Relaxed structures: CoNi3O4

In CoNi3O4, one Co atom in 4 was replaced by Fe or Ga. All runs used one cell of 32 atoms, in which the atoms and the lattice relaxed.

CoNi3O4 (Cmmm), spin-polarized, relaxed in PBE:
{"group": "Cmmm", "cell": {"a": 6.02, "b": 8.428, "c": 2.995}, "sites": [["Co", "2c", 0, 0.5, 0.5], ["Ni", "2d", 0, 0, 0.5], ["Ni", "4e", 0.25, 0.25, 0], ["O", "4g", 0.245, 0, 0], ["O", "4j", 0, 0.2508, 0.5]]}

Fe substituting for Co in CoNi3O4 (Cmmm), 1 in 4, spin-polarized, relaxed in PBE:
{"group": "Immm", "cell": {"a": 6.015, "b": 8.499, "c": 11.92}, "sites": [["Co", "2b", 0, 0.5, 0.5], ["Co", "4j", 0, 0.5, 0.2525], ["Fe", "2d", 0, 0.5, 0], ["Ni", "2a", 0, 0, 0], ["Ni", "2c", 0, 0, 0.5], ["Ni", "4i", 0, 0, 0.2495], ["Ni", "16o", 0.2494, 0.2497, 0.3748], ["O", "4g", 0, 0.2526, 0], ["O", "4h", 0, 0.2447, 0.5], ["O", "8l", 0, 0.2488, 0.2499], ["O", "8m", 0.2481, 0, 0.1237], ["O", "8m", 0.2494, 0, 0.3752]]}

Ga substituting for Co in CoNi3O4 (Cmmm), 1 in 4, spin-polarized, relaxed in PBE:
{"group": "Immm", "cell": {"a": 6.016, "b": 8.511, "c": 11.942}, "sites": [["Co", "2d", 0, 0.5, 0], ["Co", "4j", 0, 0.5, 0.2421], ["Ga", "2b", 0, 0.5, 0.5], ["Ni", "2a", 0, 0, 0], ["Ni", "2c", 0, 0, 0.5], ["Ni", "4i", 0, 0, 0.2501], ["Ni", "16o", 0.2484, 0.2507, 0.1259], ["O", "4g", 0, 0.2454, 0], ["O", "4h", 0, 0.2617, 0.5], ["O", "8l", 0, 0.246, 0.2488], ["O", "8m", 0.2382, 0.5, 0.3802], ["O", "8m", 0.2436, 0, 0.3759]]}
